Relaxed structures: Ge11C

One point defect at a time was put into Ge11C: Ge vacancy (site 3 of 6); Ge vacancy (site 4 of 6); Ge interstitial. The perfect cell has 24 atoms. Its lattice was held, and the atoms relaxed.

A neutral Ge vacancy (site 3 of 6) in Ge11C (C2), 24-atom cell, relaxed in r2SCAN (VASP):
23
Lattice="0 8.0828 0 -8.1577 0 0.227 3.888 -4.0414 6.8853" pbc="T T T"
Ge -5.988 2.913 0.21
Ge -1.708 7.285 0.198
Ge -3.754 5.345 1.168
Ge -0.887 2.308 1.634
Ge -3.359 -0.207 1.823
Ge 0.877 4.09 1.787
Ge 0.036 6.404 1.802
Ge -4.918 1.702 2.121
Ge -2.801 4.37 3.306
Ge -1.696 0.653 3.383
C -0.094 -0.566 3.534
Ge 1.483 0.711 3.534
C -4.14 2.869 3.571
Ge -5.759 4.026 3.956
Ge -4.341 -2.23 4.647
Ge -3.329 1.756 5.03
Ge 0.914 2.616 5.037
Ge -0.999 4.163 5.166
Ge -4.999 -0.024 5.326
Ge -0.187 -1.522 5.37
Ge -3.9 -2.958 6.93
Ge 1.575 -0.495 6.896
Ge -2.454 3.096 6.991

A neutral Ge vacancy (site 3 of 6) in Ge11C (C2), 24-atom cell, relaxed in PBEsol (GPAW):
23
Lattice="0 8.0827 0 -8.1367 0 0.2038 3.8937 -4.0413 6.7427" pbc="T T T"
Ge -5.896 3.04 0.205
Ge -2.388 3.414 0.181
Ge -6.264 7.122 0.17
Ge -1.678 7.671 0.274
Ge -4.049 5.5 0.563
Ge -0.786 2.199 1.651
Ge 0.018 6.446 1.745
Ge 0.837 4.098 1.873
Ge -3.529 -0.478 2.063
Ge -4.912 1.635 2.081
Ge -2.726 4.219 2.939
Ge -1.661 0.582 3.388
C -0.036 -0.603 3.507
Ge 1.485 0.714 3.511
C -4.118 2.843 3.486
Ge -5.661 4.045 3.964
Ge -4.235 -2.011 4.183
Ge -1.04 4.119 4.914
Ge -3.301 1.788 4.98
Ge 0.863 2.533 5.104
Ge -0.11 -1.643 5.243
Ge -4.993 0.029 5.41
Ge -3.724 -2.877 6.557

A neutral Ge vacancy (site 4 of 6) in Ge11C (C2), 24-atom cell, relaxed in r2SCAN (VASP):
23
Lattice="0 8.0828 0 -8.1577 0 0.227 3.888 -4.0414 6.8853" pbc="T T T"
Ge -3.363 4.29 0.198
Ge -1.771 7.498 0.174
Ge -8.067 1.035 0.267
Ge -4.734 6.147 1.538
Ge -3.367 0.082 1.899
Ge -7.147 4.428 1.88
Ge -0.325 2.414 2.098
Ge -0.76 6.122 2.056
Ge -5.001 1.862 2.196
Ge -2.297 3.893 2.767
Ge 1.03 0.795 3.433
C -4.095 3.128 3.49
C -0.318 -0.769 3.634
Ge -5.336 4.728 3.689
Ge -2.206 -0.069 4.096
Ge -1.028 4.229 5.048
Ge 0.492 -1.851 5.133
Ge -4.051 -1.645 5.054
Ge -3.582 1.967 5.069
Ge 2.714 0.335 5.414
Ge 0.493 2.294 5.511
Ge -2.442 3.293 6.835
Ge -1.828 -0.855 7.017

A neutral Ge vacancy (site 4 of 6) in Ge11C (C2), 24-atom cell, relaxed in PBEsol (GPAW):
23
Lattice="0 8.0827 0 -8.1367 0 0.2038 3.8937 -4.0413 6.7427" pbc="T T T"
Ge -0.003 1.057 0.092
Ge -3.396 4.318 0.132
Ge -4.734 6.069 1.621
Ge 0.897 4.27 1.659
Ge -3.336 0.039 1.795
Ge -0.69 6.181 1.905
Ge -4.983 1.855 2.093
Ge -0.602 2.307 2.237
Ge -2.463 4.033 2.716
Ge 1.3 0.717 3.366
C -0.14 -0.745 3.46
C -4.173 3.124 3.454
Ge -5.44 4.711 3.742
Ge -1.862 0.338 3.813
Ge -3.639 -1.685 4.902
Ge 0.64 -1.872 4.96
Ge -3.638 2 5.043
Ge -1.149 4.386 5.019
Ge 0.331 2.278 5.215
Ge 2.846 0.14 5.4
Ge 2.084 3.382 6.704
Ge -1.88 -0.889 6.803
Ge -2.472 3.295 6.851

A neutral Ge interstitial in Ge11C (C2), 24-atom cell, relaxed in r2SCAN (VASP):
25
Lattice="0 8.0828 0 -8.1577 0 0.227 3.888 -4.0414 6.8853" pbc="T T T"
Ge -2.257 3.129 0.072
Ge -3.942 4.96 0.169
Ge -1.777 7.467 0.298
Ge -3.482 0.169 1.811
Ge -4.444 2.397 1.753
Ge -5.206 6.474 1.848
Ge -6.904 1.772 2.094
Ge -7.095 4.584 2.051
Ge -0.981 6.031 2.141
Ge -0.995 2.746 2.369
Ge 1.45 -0.239 3.211
Ge -1.773 0.665 3.505
C -4.01 3.211 3.507
Ge -2.577 4.637 3.487
C -0.423 -0.793 3.613
Ge -5.677 4.164 4.092
Ge -4.155 -2.038 4.917
Ge -3.439 1.827 4.901
Ge -0.778 4.029 5.106
Ge 1.101 2.428 5.17
Ge -0.267 -1.69 5.401
Ge -5.216 0.151 5.356
Ge -2.409 3.159 6.662
Ge -2.074 -0.546 6.815
Ge -4.094 -3.236 7.025

A neutral Ge interstitial in Ge11C (C2), 24-atom cell, relaxed in PBEsol (GPAW):
25
Lattice="0 8.0827 0 -8.1367 0 0.2038 3.8937 -4.0413 6.7427" pbc="T T T"
Ge -2.242 3.045 0.137
Ge -1.885 7.548 0.179
Ge 0.935 4.423 1.624
Ge -4.458 2.423 1.712
Ge -3.514 0.147 1.873
Ge -0.988 6.023 1.944
Ge -5.067 6.281 1.883
Ge -6.834 1.739 2.222
Ge -1.015 2.658 2.429
Ge 1.494 -0.415 3.145
C -4.062 3.365 3.43
Ge -2.603 4.718 3.36
C -0.393 -0.909 3.485
Ge -1.788 0.544 3.605
Ge -5.696 4.498 3.951
Ge -3.547 1.984 4.818
Ge 1.12 2.375 4.849
Ge -3.742 -1.735 4.918
Ge -0.834 3.915 4.982
Ge 2.901 0.221 5.082
Ge -0.102 -1.854 5.234
Ge -2.008 -0.547 6.493
Ge 0.022 0.949 6.688
Ge -2.448 3.156 6.666
Ge -4.129 -3.134 6.923
